Relaxed structures: Hf2GeSiO8

The amount of N in Hf2GeSiO8 was varied, by putting it in place of one O atom (next to 1 Ge) in cells of 24 and 12 atoms. In each cell the atoms and the lattice relaxed.

N substituting for O (next to 1 Ge) in Hf2GeSiO8 (I-4), 6.25% N, spin-polarized, relaxed in PBE (VASP):
24
Lattice="-2.3838 -2.3838 -5.273 2.4383 2.4192 -5.3141 4.8639 -4.8449 -0.0088" pbc="T T T"
O 3.556 -4.009 -9.742
O 1.437 -0.772 -9.747
Si 4.877 -2.413 -7.964
Hf 2.462 0.024 -7.928
O 4.089 -3.633 -7.127
O 0.838 -1.171 -7.12
O 3.288 -5.893 -6.164
O 1.676 -3.733 -6.152
O 3.309 -1.065 -6.175
O 1.644 1.094 -6.159
Ge 2.493 -7.213 -5.26
Hf 0.083 -4.802 -5.285
Hf 4.875 -4.792 -5.324
Ge 2.48 -2.375 -5.274
O 3.815 -3.228 -4.436
N 1.075 -1.592 -4.403
O 3.643 -5.639 -3.477
O 1.201 -4.053 -3.459
O 3.637 -0.819 -3.499
O 1.222 0.781 -3.499
Hf 4.856 -2.428 -2.662
Si 2.438 -0.009 -2.654
O 3.247 -3.605 -1.838
O 1.643 -1.213 -1.813

N substituting for O (next to 1 Ge) in Hf2GeSiO8 (I-4), 12.5% N, spin-polarized, relaxed in PBE (VASP):
12
Lattice="4.8703 -0.0417 -0.052 -0.0416 4.8261 -0.0343 -2.5127 2.3963 5.3152" pbc="T T T"
Ge 0.036 0.05 0.052
N 3.459 0.755 0.845
O 1.357 4.005 0.811
O 3.572 3.101 1.749
O 1.118 1.561 1.788
Si -0.065 2.379 2.636
Hf 2.354 4.792 2.619
O 0.727 3.612 3.426
O -0.887 6.001 3.458
O -1.668 3.733 4.411
O 1.552 5.872 4.386
Hf -0.075 4.831 5.236
